Computed properties of Li2LaCd (Fm-3m)

Li2LaCd was built from Li2LuIn (Fm-3m) by replacing Lu by La, then replacing In by Cd.

How was it computed?
The geometry is from PBE (VASP, 520 eV cutoff) under symmetry constraints. Values from the machine-learned potential MACE-MPA-0, r2SCAN (GPAW) and RPBE+D3 (GPAW) follow a separate relaxation.

Computing times, on virtual CPUs of a shared server
Method | k-points | One run
PBE (VASP) | 8×8×8 | not given
RPBE+D3 (GPAW) | 8×8×8 | 46 s on 2 CPUs
r2SCAN (GPAW) | 8×8×8 | 2 min on 2 CPUs
MACE-MPA-0 | n/a | under 1 s on 1 CPU
One run is the wall time to compute the 4-atom cell from scratch, at fixed geometry with those k-points, plus any analysis of its bands, orbitals and charges, which differs between methods.

A machine-learned potential finds that this structure, once disturbed, distorts and gains at least 17 meV per atom. The density of states is a broadened average over interpolated bands, and can be 20% or more from the value at the Fermi level itself. The Fermi velocity is from interpolated bands, which at times puts it 10 to 20% too low.

Where are the atoms?
Cubic, Fm-3m (No. 225), with a = 7.207 Å
Li 8c (1/4, 1/4, 1/4)
Cd 4b (0, 0, 1/2)
La 4a (0, 0, 0)

What is known of its stability?
At 0 K, PBE finds no imaginary vibration at the zone centre.

What does the calculation predict?
Property | PBE | MACE-MPA-0 | r2SCAN | RPBE+D3
Formation energy (eV/atom) | −0.102 | −0.104 | −0.116 | −0.182
Volume per atom (Å³) | 23.39 | 23.48 | 23.34 | 24.21
Bulk modulus (GPa) | 32 | 23 | n/a | 29
Density of states at E_F (states/eV per atom) | 1.17 | n/a | 1.05 | 1.17
Shear modulus (GPa) | 9 | 9 | n/a | 12
Debye temperature from elasticity (K) | 159 | 162 | n/a | 187
Highest phonon at Γ (cm⁻¹) | 279 | 242 | n/a | 283
Mean Fermi velocity (10⁵ m/s) | 2.6 | n/a | 2.9 | 2.6

It has no band gap in PBE.